Relaxed structures: BaMn2PSb

In BaMn2PSb, the spins of the Mn atoms were started parallel, alternating in sign from one plane of Mn to the next, or absent. Indices refer to the conventional cell of the ordered crystal (I4mm). The atoms, the lattice and the sizes of the moments relaxed in each state.

BaMn2PSb (I4mm), spins ferromagnetic, relaxed in PBEsol (VASP):
{"group": "I4mm", "cell": {"a": 3.861, "c": 13.72}, "sites": [["Ba", "2a", 0, 0, 0.9866], ["Mn", "4b", 0, 0.5, 0.2696], ["P", "2a", 0, 0, 0.3542], ["Sb", "2a", 0, 0, 0.6474]]}

BaMn2PSb (started in I4mm), spins alternating (001) planes, relaxed in PBEsol (VASP):
{"group": "P4mm", "cell": {"a": 3.872, "c": 13.642}, "sites": [["Ba", "1a", 0, 0, 0.9867], ["Ba", "1b", 0.5, 0.5, 0.4868], ["Mn", "2c", 0, 0.5, 0.2698], ["Mn", "2c", 0, 0.5, 0.7697], ["P", "1a", 0, 0, 0.3538], ["P", "1b", 0.5, 0.5, 0.8536], ["Sb", "1a", 0, 0, 0.6474], ["Sb", "1b", 0.5, 0.5, 0.1475]]}

BaMn2PSb (I4mm), spins alternating (100) planes, relaxed in PBEsol (VASP):
{"group": "I4mm", "cell": {"a": 4.009, "c": 13.595}, "sites": [["Ba", "2a", 0, 0, 0.012], ["Mn", "4b", 0, 0.5, 0.2312], ["P", "2a", 0, 0, 0.6431], ["Sb", "2a", 0, 0, 0.3552]]}

BaMn2PSb (started in I4mm), spins alternating (110) planes, relaxed in PBEsol (VASP):
{"group": "Aem2", "cell": {"a": 5.495, "b": 5.485, "c": 13.753}, "sites": [["Ba", "4c", 0.256, 0.25, 0.7369], ["Mn", "4a", 0, 0, 0.0205], ["Mn", "4b", 0.5, 0, 0.0182], ["P", "4c", 0.2353, 0.25, 0.1046], ["Sb", "4c", 0.2331, 0.25, 0.3972]]}

BaMn2PSb (I4mm), no spin, relaxed in PBEsol (VASP):
{"group": "I4mm", "cell": {"a": 3.742, "c": 14.276}, "sites": [["Ba", "2a", 0, 0, 0.9829], ["Mn", "4b", 0, 0.5, 0.2698], ["P", "2a", 0, 0, 0.3552], ["Sb", "2a", 0, 0, 0.6497]]}
